Relaxed structures: In2PSb

In In2PSb, every Sb atom was replaced by As or Bi. Each began in the structure of In2PSb, and the atoms and the lattice relaxed within its symmetry.

In2PBi (R3m), relaxed in PBE (VASP):
{"group": "R3m", "cell": {"a": 4.506, "c": 22.466}, "sites": [["Bi", "3a", 0, 0, 0.3772], ["In", "3a", 0, 0, 0.5093], ["In", "3a", 0, 0, 0.9892], ["P", "3a", 0, 0, 0.8743]]}

In2PAs (R3m), held on the lattice of In2PSb, relaxed in PBE (VASP):
{"group": "R3m", "cell": {"a": 4.449, "c": 21.912}, "sites": [["As", "3a", 0, 0, 0.3751], ["In", "3a", 0, 0, 0.5022], ["In", "3a", 0, 0, 0.9975], ["P", "3a", 0, 0, 0.8752]]}
